Relaxed structures: Pb4Sn3S7

In Pb4Sn3S7, one Pb atom in 8 (site 3 of 4) was replaced by Ga or Ag. All runs used one cell of 28 atoms, in which the atoms and the lattice relaxed.

Pb4Sn3S7 (C2), relaxed in PBEsol (our DFT code):
{"group": "C2", "cell": {"a": 7.133, "b": 28.891, "c": 4.118, "beta": 125.14}, "sites": [["Pb", "2a", 0, 0.0002, 0], ["Pb", "2a", 0, 0.4267, 0], ["Pb", "2a", 0, 0.5717, 0], ["Pb", "2a", 0, 0.7154, 0], ["S", "2b", 0, 0.0748, 0.5], ["S", "2b", 0, 0.2139, 0.5], ["S", "2b", 0, 0.3527, 0.5], ["S", "2b", 0, 0.4985, 0.5], ["S", "2b", 0, 0.6437, 0.5], ["S", "2b", 0, 0.789, 0.5], ["S", "2b", 0, 0.9276, 0.5], ["Sn", "2a", 0, 0.1441, 0], ["Sn", "2a", 0, 0.285, 0], ["Sn", "2a", 0, 0.8567, 0]]}

Pb4Sn3S7 (C2), relaxed in SOGGA (VASP):
{"group": "C2", "cell": {"a": 7.095, "b": 28.735, "c": 4.096, "beta": 125.13}, "sites": [["Pb", "2a", 0, 0.0003, 0], ["Pb", "2a", 0, 0.4265, 0], ["Pb", "2a", 0, 0.5717, 0], ["Pb", "2a", 0, 0.7155, 0], ["S", "2b", 0, 0.075, 0.5], ["S", "2b", 0, 0.2138, 0.5], ["S", "2b", 0, 0.3525, 0.5], ["S", "2b", 0, 0.4984, 0.5], ["S", "2b", 0, 0.6437, 0.5], ["S", "2b", 0, 0.7891, 0.5], ["S", "2b", 0, 0.9276, 0.5], ["Sn", "2a", 0, 0.1441, 0], ["Sn", "2a", 0, 0.2848, 0], ["Sn", "2a", 0, 0.8568, 0]]}

Pb4Sn3S7 (started in C2), relaxed in r2SCAN (our DFT code):
{"group": "Imm2", "cell": {"a": 4.173, "b": 5.911, "c": 29.265}, "sites": [["Pb", "2a", 0, 0, 0.0003], ["Pb", "2a", 0, 0, 0.285], ["Pb", "2a", 0, 0, 0.4281], ["Pb", "2a", 0, 0, 0.5731], ["S", "2b", 0, 0.5, 0.0011], ["S", "2b", 0, 0.5, 0.1466], ["S", "2b", 0, 0.5, 0.2858], ["S", "2b", 0, 0.5, 0.4255], ["S", "2b", 0, 0.5, 0.5724], ["S", "2b", 0, 0.5, 0.7111], ["S", "2b", 0, 0.5, 0.8562], ["Sn", "2a", 0, 0, 0.1439], ["Sn", "2a", 0, 0, 0.7146], ["Sn", "2a", 0, 0, 0.8561]]}

Pb4Sn3S7 (C2), relaxed in HSE06 (our DFT code):
{"group": "C2", "cell": {"a": 7.262, "b": 29.353, "c": 4.192, "beta": 125.24}, "sites": [["Pb", "2a", 0, 0.4274, 0], ["Pb", "2a", 0, 0.5722, 0], ["Pb", "2a", 0, 0.7148, 0], ["Pb", "2a", 0, 0.9996, 0], ["S", "2b", 0, 0.0733, 0.5], ["S", "2b", 0, 0.2143, 0.5], ["S", "2b", 0, 0.3544, 0.5], ["S", "2b", 0, 0.4995, 0.5], ["S", "2b", 0, 0.6438, 0.5], ["S", "2b", 0, 0.7879, 0.5], ["S", "2b", 0, 0.927, 0.5], ["Sn", "2a", 0, 0.1438, 0], ["Sn", "2a", 0, 0.286, 0], ["Sn", "2a", 0, 0.8558, 0]]}

Ga substituting for Pb (site 3 of 4) in Pb4Sn3S7 (C2), 1 in 8, relaxed in PBEsol (our DFT code):
28
Lattice="-4.0798 -5.7956 0 4.0928 -5.8048 0 2.0399 2.8978 14.3294" pbc="T T T"
Pb -2.04 -2.898 1.989
S -2.009 -5.793 2.085
S 2.022 -5.808 2.085
Pb 2.046 -2.902 2.054
Sn 0.007 -5.8 4.111
Sn 0 0 4.121
S 0.054 -8.696 4.175
S -0.041 -2.904 4.175
S -2.073 -5.801 6.081
S 2.086 -5.799 6.081
Sn -2.04 -2.898 6.152
Sn 2.046 -2.902 6.169
Pb 0.007 -5.8 8.204
S 0.041 -2.895 8.192
S 4.052 -2.91 8.192
Pb 0 0 8.266
Sn 2.046 -2.902 10.238
S 1.964 -5.803 10.305
Sn -2.04 -2.898 10.259
S 2.129 -0.002 10.305
S -0.022 -2.985 12.193
S 4.115 -2.82 12.193
Ga 0.007 -5.8 12.268
Pb 0 0 12.274
S 1.951 -5.804 14.258
Pb -2.04 -2.898 14.297
Pb 2.046 -2.902 14.291
S 2.142 -0.001 14.258

Ga substituting for Pb (site 3 of 4) in Pb4Sn3S7 (C2), 1 in 8, relaxed in SOGGA (VASP):
28
Lattice="-4.0589 -5.7627 0 4.0716 -5.7717 0 2.0295 2.8814 14.2354" pbc="T T T"
Pb -2.029 -2.881 1.967
Pb 2.036 -2.886 2.046
S -1.998 -5.759 2.077
S 2.011 -5.776 2.077
S 0.062 -8.647 4.144
Sn 0.006 -5.767 4.088
S -0.05 -2.888 4.144
Sn 0 0 4.089
S -2.07 -5.768 6.046
S 2.082 -5.766 6.046
Sn -2.029 -2.881 6.118
Sn 2.036 -2.886 6.126
Pb 0.006 -5.767 8.144
S 0.041 -2.878 8.137
S 4.03 -2.894 8.137
Pb 0 0 8.223
Sn -2.029 -2.881 10.186
Sn 2.036 -2.886 10.171
S 1.937 -5.77 10.253
S 2.134 -0.002 10.253
S -0.022 -2.982 12.112
S 4.094 -2.789 12.112
Ga 0.006 -5.767 12.188
Pb 0 0 12.193
S 1.919 -5.771 14.145
S 2.152 -0.001 14.145
Pb -2.029 -2.881 14.203
Pb 2.036 -2.886 14.194

Ga substituting for Pb (site 3 of 4) in Pb4Sn3S7 (C2), 1 in 8, relaxed in r2SCAN (our DFT code) (doubtful: the cells may differ in a second way, such as a distortion that only some of them made, so their differences needn't come from the stated change):
28
Lattice="-4.1736 -5.8812 0 4.1722 -5.8802 0 2.0868 2.9406 14.4563" pbc="T T T"
Pb -2.087 -2.941 2.017
Pb 2.086 -2.94 2.035
S -1.977 -5.884 2.082
S 1.976 -5.878 2.082
Sn -0.001 -5.881 4.096
S 0.117 -8.814 4.215
S -0.118 -2.947 4.215
Sn 0 0 4.234
S -2.161 -5.885 6.119
S 2.159 -5.876 6.119
Sn -2.087 -2.941 6.107
Sn 2.086 -2.94 6.291
Pb -0.001 -5.881 8.311
S 0.168 -2.942 8.27
S 4.004 -2.938 8.27
Pb 0 0 8.335
Sn 2.086 -2.94 10.268
S 2.024 -5.877 10.364
Sn -2.087 -2.941 10.441
S 2.148 -0.003 10.364
S -0.119 -2.983 12.304
S 4.291 -2.897 12.304
Ga -0.001 -5.881 12.397
Pb 0 0 12.375
S 1.989 -5.882 14.417
Pb -2.087 -2.941 14.423
Pb 2.086 -2.94 14.431
S 2.183 0.001 14.417

Ga substituting for Pb (site 3 of 4) in Pb4Sn3S7 (C2), 1 in 8, relaxed in HSE06 (our DFT code) (doubtful: the cells may differ in a second way, such as a distortion that only some of them made, so their differences needn't come from the stated change):
28
Lattice="-4.1612 -5.8691 0 4.1702 -5.8755 0 2.0806 2.9346 14.4988" pbc="T T T"
Pb -2.081 -2.935 2.038
Pb 2.085 -2.938 2.026
S -1.971 -5.875 2.086
S 1.98 -5.87 2.086
Sn 0.005 -5.872 4.096
S 0.112 -8.805 4.242
S -0.103 -2.939 4.242
Sn 0 0 4.254
S -2.145 -5.875 6.133
S 2.154 -5.869 6.133
Sn -2.081 -2.935 6.105
Sn 2.085 -2.938 6.322
Pb 0.005 -5.872 8.339
S 0.169 -2.94 8.295
S 4.001 -2.936 8.295
Pb 0 0 8.341
Sn 2.085 -2.938 10.282
S 2.046 -5.871 10.377
S 2.124 -0.005 10.377
Sn -2.081 -2.935 10.479
S -0.117 -2.967 12.34
S 4.287 -2.909 12.34
Ga 0.005 -5.872 12.425
Pb 0 0 12.407
Pb -2.081 -2.935 14.449
S 2.021 -5.874 14.489
Pb 2.085 -2.938 14.494
S 2.149 -0.001 14.489

Ag substituting for Pb (site 3 of 4) in Pb4Sn3S7 (C2), 1 in 8, relaxed in PBEsol (our DFT code):
28
Lattice="-4.0621 -5.7688 0 4.0652 -5.771 0 2.031 2.8844 14.3968" pbc="T T T"
Pb -2.031 -2.884 1.986
Pb 2.033 -2.885 2.02
S -2.019 -5.766 2.087
S 2.022 -5.773 2.087
Sn 0.002 -5.77 4.113
Sn 0 0 4.121
S 0.018 -8.655 4.233
S -0.015 -2.885 4.233
S -2.042 -5.77 6.081
S 2.045 -5.77 6.081
Sn -2.031 -2.884 6.173
Sn 2.033 -2.885 6.194
Pb 0.002 -5.77 8.252
S 0.015 -2.884 8.294
S 4.051 -2.887 8.294
Pb 0 0 8.289
S 1.972 -5.77 10.339
Sn -2.031 -2.884 10.317
Sn 2.033 -2.885 10.309
S 2.093 -0.001 10.339
S -0.009 -2.99 12.231
S 4.074 -2.781 12.231
Ag 0.002 -5.77 12.338
Pb 0 0 12.335
S 1.962 -5.77 14.35
Pb -2.031 -2.884 14.34
Pb 2.033 -2.885 14.335
S 2.104 -0.001 14.35

Ag substituting for Pb (site 3 of 4) in Pb4Sn3S7 (C2), 1 in 8, relaxed in SOGGA (VASP):
28
Lattice="-4.0379 -5.7376 0 4.0418 -5.7404 0 2.019 2.8688 14.3218" pbc="T T T"
Pb -2.019 -2.869 1.977
Pb 2.021 -2.87 2.021
S -2.004 -5.735 2.076
S 2.008 -5.743 2.076
Sn 0.002 -5.739 4.09
Sn 0 0 4.1
S 0.018 -8.608 4.207
S -0.015 -2.87 4.207
S -2.033 -5.739 6.046
S 2.037 -5.739 6.046
Sn -2.019 -2.869 6.152
Sn 2.021 -2.87 6.165
Pb 0.002 -5.739 8.205
S 0.013 -2.868 8.246
S 4.028 -2.872 8.246
Pb 0 0 8.249
S 1.954 -5.739 10.289
Sn -2.019 -2.869 10.264
Sn 2.021 -2.87 10.26
S 2.088 -0.001 10.289
S -0.01 -2.978 12.162
S 4.052 -2.762 12.162
Ag 0.002 -5.739 12.276
Pb 0 0 12.276
S 1.944 -5.74 14.266
Pb -2.019 -2.869 14.268
Pb 2.021 -2.87 14.262
S 2.098 0 14.266

Ag substituting for Pb (site 3 of 4) in Pb4Sn3S7 (C2), 1 in 8, relaxed in r2SCAN (our DFT code) (doubtful: the cells may differ in a second way, such as a distortion that only some of them made, so their differences needn't come from the stated change):
28
Lattice="-4.1095 -5.8375 0 4.107 -5.8357 0 2.0547 2.9187 14.6442" pbc="T T T"
S -0.053 -8.754 0.002
S 0.05 -2.919 0.002
Pb -2.055 -2.919 1.994
Pb 2.053 -2.918 2.005
S -2.028 -5.836 2.134
S 2.026 -5.837 2.134
Sn -0.001 -5.837 4.161
Sn 0 0 4.201
S 0.03 -8.754 4.364
S -0.033 -2.919 4.364
S -2.07 -5.841 6.179
S 2.068 -5.832 6.179
Sn -2.055 -2.919 6.208
Sn 2.053 -2.918 6.283
Pb -0.001 -5.837 8.389
Pb 0 0 8.4
S 0.06 -2.92 8.52
S 4.047 -2.916 8.52
Sn 2.053 -2.918 10.438
S 2.018 -5.835 10.494
Sn -2.055 -2.919 10.51
S 2.089 -0.001 10.494
Ag -0.001 -5.837 12.464
S -0.035 -3.002 12.47
S 4.142 -2.834 12.47
Pb 0 0 12.518
Pb -2.055 -2.919 14.558
Pb 2.053 -2.918 14.567

Ag substituting for Pb (site 3 of 4) in Pb4Sn3S7 (C2), 1 in 8, relaxed in HSE06 (our DFT code) (doubtful: the cells may differ in a second way, such as a distortion that only some of them made, so their differences needn't come from the stated change):
28
Lattice="-4.152 -5.8405 0 4.1458 -5.8361 0 2.076 2.9202 14.5306" pbc="T T T"
S -0.068 -8.759 0
S 0.062 -2.917 0
S -2.008 -5.841 2.038
S 2.001 -5.835 2.038
Pb -2.076 -2.92 2.041
Pb 2.073 -2.918 2.01
Sn -0.003 -5.838 4.138
Sn 0 0 4.242
S 0.085 -8.754 4.297
S -0.091 -2.923 4.297
S -2.116 -5.848 6.11
S 2.109 -5.829 6.11
Sn -2.076 -2.92 6.143
Sn 2.073 -2.918 6.33
S 0.141 -2.923 8.339
S 4.005 -2.913 8.339
Pb -0.003 -5.838 8.387
Pb 0 0 8.377
Sn 2.073 -2.918 10.336
S 2.038 -5.832 10.405
S 2.108 -0.004 10.405
Sn -2.076 -2.92 10.498
S -0.094 -2.97 12.292
S 4.24 -2.866 12.292
Ag -0.003 -5.838 12.517
Pb 0 0 12.457
Pb -2.076 -2.92 14.474
Pb 2.073 -2.918 14.515
